Relaxed structures: Y2O2Se

Films of Y2O2Se with (11-20) faces were cut to different thicknesses. Each has the bulk's composition, and bare surfaces. Indices refer to the conventional cell of the ordered crystal (P-3m1). The in-plane lattice was held at the bulk's, and all atoms relaxed.

The (11-20) surface of Y2O2Se (P-3m1), 3.8 Å film, relaxed in PBE (VASP):
10
Lattice="6.8351 0 0 0 6.6595 0 0 0 14.9224" pbc="T T F"
Se 0 3.33 6.272
O 2.618 1.047 6.564
O 4.217 5.612 6.564
Y 4.841 1.048 6.78
Y 1.994 5.611 6.78
Y 1.994 2.282 8.143
Y 4.841 4.378 8.143
O 4.217 2.282 8.359
O 2.618 4.377 8.359
Se 0 0 8.65

The (11-20) surface of Y2O2Se (P-3m1), 5.8 Å film, relaxed in PBE (VASP):
15
Lattice="6.8351 0 0 0 6.6595 0 0 0 16.8449" pbc="T T F"
Se 0 3.33 6.262
O 2.579 1.033 6.64
Y 4.736 1.084 6.638
Y 2.099 5.575 6.638
O 4.256 5.627 6.64
Se 0 0 8.422
Y 1.881 2.242 8.422
O 4.294 2.233 8.422
O 2.542 4.427 8.422
Y 4.954 4.418 8.422
O 2.579 1.033 10.205
Y 4.736 1.084 10.207
Y 2.099 5.575 10.207
O 4.256 5.627 10.205
Se 0 3.33 10.583

The (11-20) surface of Y2O2Se (P-3m1), 7.7 Å film, relaxed in PBE (VASP):
20
Lattice="6.8351 0 0 0 6.6595 0 0 0 18.7673" pbc="T T F"
Se 0 3.33 6.263
O 2.61 1.045 6.62
O 4.225 5.614 6.62
Y 4.777 1.08 6.691
Y 2.058 5.579 6.691
Y 1.954 2.239 8.326
Y 4.882 4.421 8.326
Se 0 0 8.402
O 4.299 2.224 8.464
O 2.536 4.435 8.464
O 2.536 1.105 10.303
O 4.299 5.554 10.303
Y 4.882 1.091 10.442
Se 0 3.33 10.365
Y 1.954 5.569 10.442
Y 2.058 2.249 12.077
O 4.225 2.285 12.147
O 2.61 4.375 12.147
Y 4.777 4.41 12.077
Se 0 0 12.504
